Relaxed structures: Zr4RuAlC2

In Zr4RuAlC2, every Zr atom was replaced by Ti, Nb or Hf. Each began in the structure of Zr4RuAlC2, and the atoms and the lattice relaxed within its symmetry.

Zr4RuAlC2 (P-6m2), relaxed in MS1 (VASP):
{"group": "P-6m2", "cell": {"a": 3.276, "c": 14.185}, "sites": [["Al", "1b", 0, 0, 0.5], ["C", "2i", "2/3", "1/3", 0.2427], ["Ru", "1c", "1/3", "2/3", 0], ["Zr", "2g", 0, 0, 0.1451], ["Zr", "2h", "1/3", "2/3", 0.3309]]}

Ti4RuAlC2 (P-6m2), relaxed in PBEsol (VASP):
{"group": "P-6m2", "cell": {"a": 2.993, "c": 13.333}, "sites": [["Al", "1b", 0, 0, 0.5], ["C", "2i", "2/3", "1/3", 0.2429], ["Ru", "1c", "1/3", "2/3", 0], ["Ti", "2g", 0, 0, 0.1509], ["Ti", "2h", "1/3", "2/3", 0.3289]]}

Ti4RuAlC2 (P-6m2), relaxed in MS1 (VASP):
{"group": "P-6m2", "cell": {"a": 3.025, "c": 13.399}, "sites": [["Al", "1b", 0, 0, 0.5], ["C", "2i", "2/3", "1/3", 0.2443], ["Ru", "1c", "1/3", "2/3", 0], ["Ti", "2g", 0, 0, 0.1503], ["Ti", "2h", "1/3", "2/3", 0.3303]]}

Nb4RuAlC2 (P-6m2), relaxed in PBEsol (VASP):
{"group": "P-6m2", "cell": {"a": 3.07, "c": 13.634}, "sites": [["Al", "1b", 0, 0, 0.5], ["C", "2i", "2/3", "1/3", 0.2447], ["Nb", "2g", 0, 0, 0.1534], ["Nb", "2h", "1/3", "2/3", 0.3357], ["Ru", "1c", "1/3", "2/3", 0]]}

Nb4RuAlC2 (P-6m2), relaxed in MS1 (VASP):
{"group": "P-6m2", "cell": {"a": 3.084, "c": 13.707}, "sites": [["Al", "1b", 0, 0, 0.5], ["C", "2i", "2/3", "1/3", 0.2447], ["Nb", "2g", 0, 0, 0.1537], ["Nb", "2h", "1/3", "2/3", 0.336], ["Ru", "1c", "1/3", "2/3", 0]]}

Hf4RuAlC2 (P-6m2), relaxed in PBEsol (VASP):
{"group": "P-6m2", "cell": {"a": 3.197, "c": 13.991}, "sites": [["Al", "1b", 0, 0, 0.5], ["C", "2i", "2/3", "1/3", 0.2434], ["Hf", "2g", 0, 0, 0.146], ["Hf", "2h", "1/3", "2/3", 0.3315], ["Ru", "1c", "1/3", "2/3", 0]]}

Hf4RuAlC2 (P-6m2), relaxed in MS1 (VASP):
{"group": "P-6m2", "cell": {"a": 3.212, "c": 14.039}, "sites": [["Al", "1b", 0, 0, 0.5], ["C", "2i", "2/3", "1/3", 0.2441], ["Hf", "2g", 0, 0, 0.1456], ["Hf", "2h", "1/3", "2/3", 0.3312], ["Ru", "1c", "1/3", "2/3", 0]]}

Ti4RuAlC2 (P-6m2), held on the lattice of Zr4RuAlC2, relaxed in r2SCAN (VASP):
{"group": "P-6m2", "cell": {"a": 3.282, "c": 14.135}, "sites": [["Al", "1b", 0, 0, 0.5], ["C", "2i", "2/3", "1/3", 0.2354], ["Ru", "1c", "1/3", "2/3", 0], ["Ti", "2g", 0, 0, 0.1454], ["Ti", "2h", "1/3", "2/3", 0.3123]]}

Ti4RuAlC2 (P-6m2), held on the lattice of Zr4RuAlC2, relaxed in PBEsol (VASP):
{"group": "P-6m2", "cell": {"a": 3.244, "c": 14.105}, "sites": [["Al", "1b", 0, 0, 0.5], ["C", "2i", "2/3", "1/3", 0.2342], ["Ru", "1c", "1/3", "2/3", 0], ["Ti", "2g", 0, 0, 0.1469], ["Ti", "2h", "1/3", "2/3", 0.3115]]}

Ti4RuAlC2 (P-6m2), held on the lattice of Zr4RuAlC2, relaxed in MS1 (VASP):
{"group": "P-6m2", "cell": {"a": 3.276, "c": 14.186}, "sites": [["Al", "1b", 0, 0, 0.5], ["C", "2i", "2/3", "1/3", 0.2373], ["Ru", "1c", "1/3", "2/3", 0], ["Ti", "2g", 0, 0, 0.1431], ["Ti", "2h", "1/3", "2/3", 0.3137]]}
